Crystal record: MoCrAsP3 (Cm)

MoCrAsP3 was modelled from MoCrAs4 (Cm) by replacing 75% of the As by P in an ordered pattern.

Our DFT code relaxed the cell in r2SCAN, with our DFT code's soft PAW datasets, plane waves to 500 eV, Gaussian smearing of 0.1 eV. A copy was also relaxed with the hybrid HSE06 (our DFT code), PBEsol (our DFT code) and the machine-learned potential PET-OMat-S.

Computing times, on virtual CPUs of a shared AMD EPYC server
Method | k-points | One run
r2SCAN (our DFT code) | 12×12×6 | 1.7 min on 1 CPU
PBEsol (our DFT code) | 12×12×6 | 63 s on 1 CPU
rMS-RPBEl (VASP) | 12×12×6 | not given
r2SCAN+rVV10 (our DFT code) | 12×12×6 | 66 s on 1 CPU
HSE06 (our DFT code) | 10×10×5 | 1.7 min on 4 CPUs
HSEsol (our DFT code) | 10×10×5 | 96 s on 4 CPUs
PET-OMat-S | n/a | under 1 s on 1 CPU
PBEsol+DMFT (w2dynamics) | 12×12×12 | not given
One run is the wall time to compute the 6-atom cell from scratch, at fixed geometry with those k-points, plus any analysis of its bands, orbitals and charges, which differs between methods. DMFT's k-points and times are for primitive cells, which can have fewer atoms, and one run covers its bands and all the iterations of its loop.

The properties listed below are for a state with no moment on Cr. The formation energy's elemental references include orthorhombic P. HSE06 tends to make a metal's bands too wide and its moments too large, so a GGA is often nearer to measurement. The density of states is a broadened average over interpolated bands, and can be 20% or more from the value at the Fermi level itself.

Formation energy (eV/atom): r2SCAN gives −0.319, HSE06 gives −0.242, PBEsol gives −0.463, PET-OMat-S gives −0.351
Volume per atom (Å³): r2SCAN gives 14.29, HSE06 gives 13.89, PBEsol gives 13.95, PET-OMat-S gives 14.44
Bulk modulus (GPa): PET-OMat-S gives 140
Density of states within 0.4 eV of E_F (states/eV per atom): r2SCAN gives 0.35, HSE06 gives 0.15, PBEsol gives 0.38

It has no band gap in r2SCAN, and the states at the Fermi level are mainly Cr d and Mo d. It has none in HSE06 or HSEsol either. Dynamical mean-field theory (PBEsol+DMFT in w2dynamics; U = 4.5 eV and J = 0.7 eV on Cr d; U = 3.2 eV and J = 0.53 eV on Mo d; a static U of 2 eV on As p and 2 eV on P p) describes the paramagnet at 600 K. Such results depend on U and J, and some true Mott insulators stay metals. The paramagnet is a Fermi liquid. It has a mass enhancement of 1.2 and no large unscreened d moment.

At 0 K, PET-OMat-S finds no imaginary vibration in a supercell of 48 atoms. Its r2SCAN energy of mixing from MoCrAs4 and MoCrP4 in the Cm structure is +33 meV/atom.

The crystal is monoclinic (Cm). Its primitive cell in fractional coordinates:
a, b, c = 4.527, 4.527, 7.359 Å; α, β, γ = 117.19°, 117.19°, 40.64°
Cr 0.3032 0.3032 0.3994
P 0.3002 0.3002 0.7193
P 0.5526 0.5526 0.3011
P 0.7545 0.7545 0.1124
As 0.0099 0.0099 0.6589
Mo 0.9948 0.9948 0.9995